Relaxed structures: In3GaTe4

Films of In3GaTe4 with (11-20) faces were cut to different thicknesses. Each has the bulk's composition, and bare surfaces. Indices refer to the conventional cell of the ordered crystal (R-3m). On the cubic axes of the simpler crystal in which Ga and In aren't told apart, (11-20) is of the type {110}. The in-plane lattice was held at the bulk's, and all atoms relaxed.

In3GaTe4 (R-3m), relaxed in PBEsol:
{"group": "R-3m", "cell": {"a": 4.289, "c": 42.201}, "sites": [["Ga", "3b", 0, 0, 0.5], ["In", "3a", 0, 0, 0], ["In", "6c", 0, 0, 0.2473], ["Te", "6c", 0, 0, 0.1277], ["Te", "6c", 0, 0, 0.3759]]}

The (11-20) surface of In3GaTe4 (R-3m), 4.3 Å film, relaxed in r2SCAN:
16
Lattice="14.4051 -0.0154 0 -1.3082 7.4275 0 0 0 15.1452" pbc="T T F"
Te 12.285 0.125 6.159
Te 8.482 3.138 6.168
Te 4.615 4.274 6.168
Te 0.812 7.287 6.159
In -0.654 3.714 6.618
Ga 7.203 -0.008 6.766
In 3.358 2.061 7.504
In 9.739 5.351 7.504
In 10.393 1.638 7.641
In 2.704 5.775 7.641
Ga 6.548 3.706 8.38
In 0 0 8.528
Te 5.269 0.56 8.977
Te 1.466 3.573 8.987
Te 11.631 3.839 8.987
Te 7.827 6.852 8.977

The (11-20) surface of In3GaTe4 (R-3m), 4.3 Å film, relaxed in PBEsol:
16
Lattice="14.2822 0.0009 0 -1.2888 7.317 0 0 0 15.1452" pbc="T T F"
Te 12.198 0.124 6.173
Te 8.354 3.016 6.186
Te 4.64 4.302 6.186
Te 0.795 7.194 6.173
In -0.644 3.659 6.615
Ga 7.141 0 6.747
In 3.346 2.081 7.481
In 9.647 5.237 7.481
In 10.292 1.579 7.665
In 2.702 5.739 7.665
Ga 6.497 3.659 8.398
In 0 0 8.53
Te 5.284 0.644 8.96
Te 1.439 3.536 8.973
Te 11.554 3.782 8.973
Te 7.709 6.674 8.96

The (11-20) surface of In3GaTe4 (R-3m), 6.4 Å film, relaxed in r2SCAN:
24
Lattice="14.4051 -0.0154 0 -1.3082 7.4275 0 0 0 17.2904" pbc="T T F"
In 3.594 2.375 5.997
In 9.503 5.037 5.997
Te 8.383 2.085 6.428
Te 4.714 5.328 6.428
Te 12.619 1.232 6.493
Te 0.478 6.18 6.493
In -0.654 3.714 7.074
Ga 7.203 -0.008 7.418
In 0 0 8.645
Te 4.726 1.263 8.645
In 10.437 1.622 8.645
Te 1.601 2.654 8.645
Ga 6.548 3.706 8.645
Te 11.496 4.759 8.645
In 2.66 5.79 8.645
Te 8.37 6.149 8.645
Ga 7.203 -0.008 9.873
In -0.654 3.714 10.216
Te 12.619 1.232 10.798
Te 0.478 6.18 10.798
Te 8.383 2.085 10.863
Te 4.714 5.328 10.863
In 3.594 2.375 11.293
In 9.503 5.037 11.293

The (11-20) surface of In3GaTe4 (R-3m), 6.4 Å film, relaxed in PBEsol:
24
Lattice="14.2822 0.0009 0 -1.2888 7.317 0 0 0 17.2904" pbc="T T F"
In 3.488 2.285 6.031
In 9.505 5.033 6.031
Te 12.478 1.213 6.506
Te 8.222 2.191 6.485
Te 4.772 5.127 6.485
Te 0.515 6.105 6.506
In -0.644 3.659 7.103
Ga 7.141 0 7.4
In 0 0 8.645
Te 4.726 1.217 8.645
In 10.338 1.686 8.645
Te 1.643 2.586 8.645
Ga 6.497 3.659 8.645
Te 11.351 4.732 8.645
In 2.655 5.632 8.645
Te 8.267 6.101 8.645
Ga 7.141 0 9.891
In -0.644 3.659 10.187
Te 12.478 1.213 10.784
Te 8.222 2.191 10.805
Te 4.772 5.127 10.805
Te 0.515 6.105 10.784
In 3.488 2.285 11.259
In 9.505 5.033 11.259

The (11-20) surface of In3GaTe4 (R-3m), 8.6 Å film, relaxed in r2SCAN:
32
Lattice="14.4051 -0.0154 0 -1.3082 7.4275 0 0 0 19.4356" pbc="T T F"
Te 12.544 1.293 6.166
In 3.438 1.888 6.195
Te 8.212 2.208 6.196
Te 4.885 5.205 6.196
In 9.659 5.525 6.195
Te 0.553 6.119 6.166
In -0.654 3.714 7.155
Ga 7.203 -0.008 7.317
In 0 0 8.065
Ga 6.548 3.706 8.108
In 10.374 1.811 8.176
In 2.723 5.601 8.176
Te 1.493 2.594 8.643
Te 11.604 4.818 8.643
Te 5.122 0.974 8.67
Te 7.974 6.438 8.67
Te 12.258 1.104 10.793
Te 8.629 2.724 10.766
Te 4.468 4.688 10.766
Te 0.839 6.308 10.793
Ga 7.203 -0.008 11.328
In 3.377 1.887 11.26
In 9.72 5.525 11.26
In -0.654 3.714 11.37
Ga 6.548 3.706 12.119
In 0 0 12.28
Te 5.539 1.491 13.24
In 10.313 1.811 13.241
In 2.783 5.601 13.241
Te 7.558 5.921 13.24
Te 1.207 2.405 13.269
Te 11.89 5.007 13.269

The (11-20) surface of In3GaTe4 (R-3m), 8.6 Å film, relaxed in PBEsol:
32
Lattice="14.2822 0.0009 0 -1.2888 7.317 0 0 0 19.4356" pbc="T T F"
Te 12.458 1.195 6.212
Te 0.535 6.123 6.212
In 3.405 1.9 6.323
Te 8.151 2.261 6.261
Te 4.843 5.057 6.261
In 9.588 5.418 6.323
In -0.644 3.659 7.136
Ga 7.141 0 7.347
In 0 0 8.223
In 10.322 1.772 8.172
Ga 6.497 3.659 8.203
In 2.671 5.545 8.172
Te 5.105 1.006 8.75
Te 1.489 2.617 8.715
Te 11.505 4.701 8.715
Te 7.888 6.312 8.75
Te 12.149 1.043 10.721
Te 8.533 2.654 10.686
Te 4.461 4.664 10.686
Te 0.844 6.275 10.721
Ga 7.141 0 11.233
In -0.644 3.659 11.212
In 3.315 1.887 11.264
In 9.678 5.431 11.264
Ga 6.497 3.659 12.089
In 0 0 12.3
In 10.232 1.759 13.113
In 2.761 5.558 13.113
Te 5.487 1.398 13.174
Te 1.179 2.465 13.224
Te 11.814 4.853 13.224
Te 7.506 5.92 13.174

The (11-20) surface of In3GaTe4 (R-3m), 10.7 Å film, relaxed in r2SCAN:
40
Lattice="14.4051 -0.0154 0 -1.3082 7.4275 0 0 0 21.5807" pbc="T T F"
In -0.654 3.714 5.961
In 3.367 1.994 6.159
In 9.73 5.418 6.159
Te 8.401 2.175 6.301
Te 4.696 5.237 6.301
Te 12.309 0.766 6.516
Te 0.788 6.646 6.516
Ga 7.203 -0.008 7.32
Ga 6.548 3.706 7.528
Te 1.308 2.88 8.336
Te 11.789 4.532 8.336
In 0 0 8.432
In 10.645 1.874 8.596
In 2.452 5.539 8.596
Te 5.399 1.519 8.668
Te 7.698 5.893 8.668
Ga 7.203 -0.008 10.79
Te 12.445 0.774 10.79
In 3.008 2.109 10.79
Te 8.734 2.489 10.79
In -0.654 3.714 10.79
Te 4.363 4.923 10.79
In 10.089 5.303 10.79
Te 0.652 6.638 10.79
Te 5.399 1.519 12.913
Te 7.698 5.893 12.913
In 10.645 1.874 12.984
In 2.452 5.539 12.984
In 0 0 13.148
Te 1.308 2.88 13.245
Te 11.789 4.532 13.245
Ga 6.548 3.706 14.052
Ga 7.203 -0.008 14.261
Te 12.309 0.766 15.065
Te 0.788 6.646 15.065
Te 8.401 2.175 15.28
Te 4.696 5.237 15.28
In 3.367 1.994 15.421
In 9.73 5.418 15.421
In -0.654 3.714 15.619

The (11-20) surface of In3GaTe4 (R-3m), 10.7 Å film, relaxed in PBEsol:
40
Lattice="14.2822 0.0009 0 -1.2888 7.317 0 0 0 21.5807" pbc="T T F"
In -0.644 3.659 6.045
In 3.347 2.006 6.312
Te 8.352 2.205 6.347
Te 4.641 5.113 6.347
In 9.646 5.312 6.312
Te 12.193 0.772 6.506
Te 0.801 6.546 6.506
Ga 7.141 0 7.33
Ga 6.497 3.659 7.646
In 0 0 8.415
Te 1.26 2.854 8.398
Te 11.733 4.464 8.398
In 10.489 1.801 8.616
In 2.505 5.517 8.616
Te 5.329 1.45 8.743
Te 7.665 5.868 8.743
Ga 7.141 0 10.79
Te 12.36 0.778 10.79
In 2.964 2.089 10.79
Te 8.577 2.495 10.79
In -0.644 3.659 10.79
Te 4.417 4.823 10.79
In 10.029 5.229 10.79
Te 0.634 6.54 10.79
Te 5.329 1.45 12.837
Te 7.665 5.868 12.837
In 10.489 1.801 12.965
In 2.505 5.517 12.965
In 0 0 13.165
Te 1.26 2.854 13.182
Te 11.733 4.464 13.182
Ga 6.497 3.659 13.935
Ga 7.141 0 14.251
Te 12.193 0.772 15.074
Te 0.801 6.546 15.074
Te 8.352 2.205 15.234
Te 4.641 5.113 15.234
In 3.347 2.006 15.268
In 9.646 5.312 15.268
In -0.644 3.659 15.535
